Relaxed structures: LiHg

In LiHg, one Li atom in 16 was replaced by Y or Zr. All runs used one cell of 32 atoms, in which the atoms and the lattice relaxed.

LiHg (Pm-3m), relaxed in r2SCAN (VASP):
{"group": "Pm-3m", "cell": {"a": 3.294}, "sites": [["Hg", "1b", 0.5, 0.5, 0.5], ["Li", "1a", 0, 0, 0]]}

Y substituting for Li in LiHg (Pm-3m), 1 in 16, relaxed in r2SCAN (VASP):
{"group": "Fm-3m", "cell": {"a": 13.35}, "sites": [["Hg", "32f", 0.126, 0.126, 0.374], ["Hg", "32f", 0.1316, 0.1316, 0.1316], ["Li", "4b", 0, 0, 0.5], ["Li", "8c", 0.25, 0.25, 0.25], ["Li", "24d", 0, 0.25, 0.25], ["Li", "24e", 0, 0, 0.2546], ["Y", "4a", 0, 0, 0]]}

Y substituting for Li in LiHg (Pm-3m), 1 in 16, relaxed in PBEsol (VASP):
{"group": "Fm-3m", "cell": {"a": 13.205}, "sites": [["Hg", "32f", 0.1258, 0.1258, 0.3742], ["Hg", "32f", 0.1316, 0.1316, 0.1316], ["Li", "4b", 0, 0, 0.5], ["Li", "8c", 0.25, 0.25, 0.25], ["Li", "24d", 0, 0.25, 0.25], ["Li", "24e", 0, 0, 0.2539], ["Y", "4a", 0, 0, 0]]}

Zr substituting for Li in LiHg (Pm-3m), 1 in 16, relaxed in r2SCAN (VASP):
{"group": "Fm-3m", "cell": {"a": 13.267}, "sites": [["Hg", "32f", 0.1272, 0.1272, 0.3728], ["Hg", "32f", 0.1279, 0.1279, 0.1279], ["Li", "4b", 0, 0, 0.5], ["Li", "8c", 0.25, 0.25, 0.25], ["Li", "24d", 0, 0.25, 0.25], ["Li", "24e", 0, 0, 0.2542], ["Zr", "4a", 0, 0, 0]]}

Zr substituting for Li in LiHg (Pm-3m), 1 in 16, relaxed in PBEsol (VASP):
{"group": "Fm-3m", "cell": {"a": 13.123}, "sites": [["Hg", "32f", 0.1267, 0.1267, 0.3733], ["Hg", "32f", 0.1283, 0.1283, 0.1283], ["Li", "4b", 0, 0, 0.5], ["Li", "8c", 0.25, 0.25, 0.25], ["Li", "24d", 0, 0.25, 0.25], ["Li", "24e", 0, 0, 0.2529], ["Zr", "4a", 0, 0, 0]]}
